Relaxed structures: BiSbSTe2

The amount of P in a sheet of BiSbSTe2 was varied, by putting it in place of one Te atom (next to 2 Bi and 1 Sb) in cells of 20 and 10 atoms. In each cell the atoms and the in-plane lattice relaxed.

P substituting for Te (next to 2 Bi and 1 Sb) in a sheet of BiSbSTe2, 12.5% P, spin-polarized, relaxed in PBEsol (GPAW):
20
Lattice="-7.1488 4.1325 0 0 -8.2651 0 0 0 19.9287" pbc="T T F"
Te -2.49 -4.133 6.438
Te -5.848 -2.067 6.524
Te -5.848 2.067 6.524
P -2.498 0 6.756
Bi -1.272 -6.294 8.162
Bi -1.272 -1.971 8.162
Sb -4.616 0 8.203
Sb -4.749 -4.133 8.29
S -3.529 -6.111 9.991
S -7.131 -4.133 9.954
S -3.529 -2.154 9.991
S -0.13 -4.133 10.078
Sb -2.351 -4.133 11.553
Bi -5.962 -2.065 11.651
Sb -2.387 0 11.682
Bi -5.962 2.065 11.651
Te -1.264 -6.187 13.396
Te -4.679 -4.133 13.432
Te -1.264 -2.079 13.396
Te -4.707 0 13.454

P substituting for Te (next to 2 Bi and 1 Sb) in a sheet of BiSbSTe2, 25% P, relaxed in PBEsol (GPAW):
10
Lattice="0 4.0554 0 -7.0478 0 0 0 0 19.9287" pbc="T T F"
Te -5.736 2.028 6.437
P -2.506 0 6.683
Bi -1.301 2.028 8.028
Sb -4.571 0 8.2
S -0.093 0 10.03
S -3.478 2.028 9.974
Sb -2.305 0 11.649
Bi -5.87 2.028 11.664
Te -4.63 0 13.509
Te -1.225 2.028 13.469
